Ca3Mg6SbP2As3 (P31m)

This crystal was derived from CaMg2PAs (P3m1) by replacing 33.3% of the P by Sb in an ordered pattern.

How was it computed?
The geometry is from HSE06 (VASP, 450 eV cutoff) under symmetry constraints. Single-point runs followed with G0W0@HSE06 (VASP). Values from r2SCAN (VASP) follow a separate relaxation.

Computing times, on virtual CPUs of a shared Intel Xeon server
Method | k-points | One run
HSE06 (VASP) | 3×3×3 | not given
r2SCAN (VASP) | 4×4×4 | not given
GLLB-SC (GPAW) | 4×4×4 | 8.8 min on 2 CPUs
HLE17 (VASP) | 4×4×4 | not given
r2SCANh (VASP) | 2×2×2 | not given
G0W0@HSE06 (VASP) | 2×2×2 | not given
evGW0@r2SCAN (VASP) | 2×2×2 | not given
One run is the wall time to compute the 15-atom cell from scratch, at fixed geometry with those k-points, plus any analysis of its bands, orbitals and charges, which differs between methods. Semilocal runs correct the energies, forces and stresses of HSE06 (VASP) and r2SCANh (VASP) for a coarse k-mesh, and a single run's time leaves them out.

The G0W0@HSE06 gap is rough, as its basis and k-mesh aren't fully converged. Spin-orbit coupling is left out of the properties listed below, though the crystal holds Sb. The formation energy's elemental references include orthorhombic P.

What does the calculation predict?
Band gap (eV): HSE06 gives 1.86, G0W0@HSE06 gives 2.18, r2SCAN gives 1.60
Formation energy (eV/atom): HSE06 gives −1.025, r2SCAN gives −1.082
Volume per atom (Å³): HSE06 gives 23.55, r2SCAN gives 23.56
Harmonic-mean electron mass (m_e): r2SCAN gives 0.385

In HSE06 the gap is indirect; the valence edge is mainly As p, Sb p and P p. The self-consistent evGW0@r2SCAN in the program VASP gives a band gap of 2.23 eV.

What is known of its stability?
At 0 K, the machine-learned potential PET-OMAD-S+D3(BJ) finds no imaginary vibration in a supercell of 30 atoms. Its HSE06 energy of mixing from CaMg2PAs and CaMg2SbAs in the P3m1 structure is +5 meV/atom.

Where are the atoms?
The crystal is trigonal, P31m (No. 157), with a = 7.555 Å, c = 7.145 Å. Its sites are Mg 3c (0, 0.6484, 0.362), 1a (0, 0, 0.639), 2b (1/3, 2/3, 0.625); Sb 1a (0, 0, 0.239); P 2b (1/3, 2/3, 0.251); Ca 3c (0, 0.3462, 0.994); As 3c (0, 0.6647, 0.743).